Relaxed structures: NbO2

In NbO2, every Nb atom was replaced by Ge, Hf or W. Each began in the structure of NbO2, and the atoms and the lattice relaxed within its symmetry.

HfO2 (P42/mnm), held on the lattice of NbO2, relaxed in PBE (VASP):
{"group": "P4_2/mnm", "cell": {"a": 4.961, "c": 2.917}, "sites": [["Hf", "2a", 0, 0, 0], ["O", "4f", 0.2018, 0.7982, 0.5]]}
